Relaxed structures: Pt3Au2Ag

Films of Pt3Au2Ag with (010) faces were cut to different thicknesses. Each has the bulk's composition, and bare surfaces. Indices refer to the conventional cell of the ordered crystal (Amm2). On the hexagonal axes of the simpler crystal in which Ag and Au aren't told apart, (010) is of the type {11-20}. The in-plane lattice was held at the bulk's, and all atoms relaxed.

The (010) surface of Pt3Au2Ag (Amm2), 4.2 Å film, relaxed in PBEsol:
18
Lattice="14.4333 0 0 0 4.7618 0 0 0 15.7724" pbc="T T F"
Au 2.271 2.381 6.482
Au 7.063 2.381 6.483
Ag 11.909 2.381 6.487
Pt 0.964 0 6.635
Pt 5.763 0 6.625
Pt 10.547 0 6.643
Pt 3.352 0 7.886
Pt 8.125 0 7.886
Pt 12.942 0 7.886
Ag 4.674 2.381 7.886
Au 9.485 2.381 7.886
Au 14.288 2.381 7.886
Pt 0.964 0 9.137
Pt 5.763 0 9.147
Pt 10.547 0 9.129
Au 2.271 2.381 9.29
Au 7.063 2.381 9.289
Ag 11.909 2.381 9.285

The (010) surface of Pt3Au2Ag (Amm2), 5.5 Å film, relaxed in PBEsol:
24
Lattice="14.4333 0 0 0 4.7618 0 0 0 17.1585" pbc="T T F"
Ag 4.456 2.381 5.386
Pt 5.875 0 5.558
Au 7.078 2.381 5.952
Pt 3.542 0 6.585
Pt 8.155 0 6.782
Au 2.148 2.381 6.796
Au 9.466 2.381 7.231
Pt 1.111 0 7.721
Pt 10.54 0 7.972
Au 14.288 2.381 8.215
Pt 5.849 0 8.338
Ag 4.471 2.381 8.288
Pt 13.065 0 8.821
Au 7.071 2.381 8.943
Ag 11.688 2.381 8.871
Pt 3.323 0 9.187
Pt 8.327 0 9.437
Au 2.25 2.381 9.928
Pt 0.938 0 10.377
Au 9.365 2.381 10.362
Pt 10.759 0 10.573
Au 14.294 2.381 11.207
Pt 13.091 0 11.6
Ag 11.672 2.381 11.772

The (010) surface of Pt3Au2Ag (Amm2), 6.9 Å film, relaxed in PBEsol:
30
Lattice="14.4333 0 0 0 4.7618 0 0 0 18.5447" pbc="T T F"
Ag 11.974 2.381 6.417
Au 2.316 2.381 6.493
Au 7.033 2.381 6.471
Pt 0.932 0 6.707
Pt 5.723 0 6.7
Pt 10.557 0 6.726
Au 9.523 2.381 7.555
Au 14.313 2.381 7.717
Ag 4.716 2.381 7.812
Pt 3.298 0 7.896
Pt 8.103 0 7.885
Pt 12.913 0 7.902
Pt 0.837 0 9.272
Pt 5.682 0 9.272
Pt 10.471 0 9.272
Au 2.331 2.381 9.272
Au 7.273 2.381 9.272
Ag 11.913 2.381 9.272
Pt 3.298 0 10.648
Pt 12.913 0 10.643
Pt 8.103 0 10.66
Ag 4.716 2.381 10.733
Au 14.313 2.381 10.828
Au 9.523 2.381 10.99
Pt 0.932 0 11.838
Pt 5.723 0 11.844
Pt 10.557 0 11.819
Au 2.316 2.381 12.052
Au 7.033 2.381 12.074
Ag 11.974 2.381 12.128

The (010) surface of Pt3Au2Ag (Amm2), 8.3 Å film, relaxed in PBEsol:
36
Lattice="14.4333 0 0 0 4.7618 0 0 0 19.9309" pbc="T T F"
Ag 11.936 2.381 6.325
Au 2.354 2.381 6.51
Au 7.031 2.381 6.469
Pt 0.959 0 6.716
Pt 5.746 0 6.73
Pt 10.567 0 6.774
Au 9.502 2.381 7.56
Au 14.313 2.381 7.597
Ag 4.72 2.381 7.842
Pt 3.301 0 7.895
Pt 8.101 0 7.933
Pt 12.927 0 7.913
Ag 11.964 2.381 9.147
Pt 0.836 0 9.3
Pt 5.65 0 9.318
Pt 10.47 0 9.345
Au 7.156 2.381 9.316
Au 2.366 2.381 9.35
Pt 3.254 0 10.586
Pt 8.052 0 10.631
Pt 12.867 0 10.613
Au 9.583 2.381 10.58
Au 14.373 2.381 10.615
Ag 4.747 2.381 10.784
Pt 0.885 0 11.998
Pt 5.71 0 12.018
Pt 10.518 0 12.036
Ag 11.936 2.381 12.089
Au 7.097 2.381 12.334
Au 2.286 2.381 12.371
Pt 3.35 0 13.157
Pt 8.176 0 13.215
Pt 12.962 0 13.201
Au 9.57 2.381 13.421
Au 14.247 2.381 13.461
Ag 4.719 2.381 13.606
